Relaxed structures: Ru5CuAl6

One point defect at a time was put into Ru5CuAl6: Al vacancy (next to 6 Al and 8 Ru); Ru vacancy (site 1 of 3); Ru vacancy (site 2 of 3). The perfect cell has 24 atoms. Its lattice was held, and the atoms relaxed.

A neutral Al vacancy (next to 6 Al and 8 Ru) in Ru5CuAl6 (Cmmm), 24-atom cell, relaxed in PBEsol (VASP):
{"group": "P2/m", "cell": {"a": 5.953, "b": 6.005, "c": 9.337, "beta": 108.59}, "sites": [["Al", "1f", 0, 0.5, 0.5], ["Al", "1g", 0.5, 0, 0.5], ["Al", "1h", 0.5, 0.5, 0.5], ["Al", "2m", 0.1688, 0, 0.829], ["Al", "2m", 0.3504, 0, 0.1732], ["Al", "2n", 0.1746, 0.5, 0.8254], ["Al", "2n", 0.3624, 0.5, 0.1815], ["Cu", "2i", 0, 0.2586, 0], ["Ru", "2j", 0.5, 0.2512, 0], ["Ru", "4o", 0.1648, 0.2503, 0.3242], ["Ru", "4o", 0.3146, 0.2398, 0.6543]]}

A neutral Ru vacancy (site 1 of 3) in Ru5CuAl6 (Cmmm), 24-atom cell, relaxed in PBEsol (VASP):
{"group": "Cmmm", "cell": {"a": 5.953, "b": 17.699, "c": 6.005}, "sites": [["Al", "8m", 0.25, 0.25, 0.2502], ["Al", "16r", 0.2363, 0.4144, 0.2509], ["Cu", "2a", 0, 0, 0], ["Cu", "2d", 0, 0, 0.5], ["Ru", "2c", 0, 0.5, 0.5], ["Ru", "4i", 0, 0.1558, 0], ["Ru", "4i", 0, 0.33, 0], ["Ru", "4j", 0, 0.1619, 0.5], ["Ru", "4j", 0, 0.331, 0.5]]}

A neutral Ru vacancy (site 2 of 3) in Ru5CuAl6 (Cmmm), 24-atom cell, relaxed in PBEsol (VASP):
23
Lattice="5.9526 0 0 0 0 6.0047 2.9763 -8.8495 0" pbc="T T T"
Al 1.494 -4.414 0.012
Al 4.458 -4.414 0.012
Al 1.576 -1.553 0.01
Al 4.377 -1.553 0.01
Ru 2.976 -5.997 1.501
Ru 5.953 -5.815 1.501
Ru 5.953 -2.834 1.501
Ru 2.976 -0.013 1.501
Cu 5.953 -0.014 1.501
Al 4.54 -7.313 3.016
Al 7.365 -7.313 3.016
Al 1.494 -4.414 2.99
Al 4.458 -4.414 2.99
Al 1.576 -1.553 2.992
Al 4.377 -1.553 2.992
Ru 2.976 -5.968 4.504
Ru 5.953 -5.841 4.504
Ru 2.976 -3.015 4.504
Ru 5.953 -2.849 4.504
Ru 2.976 -0.02 4.504
Cu 5.953 -0.006 4.504
Al 4.54 -7.313 5.991
Al 7.365 -7.313 5.991
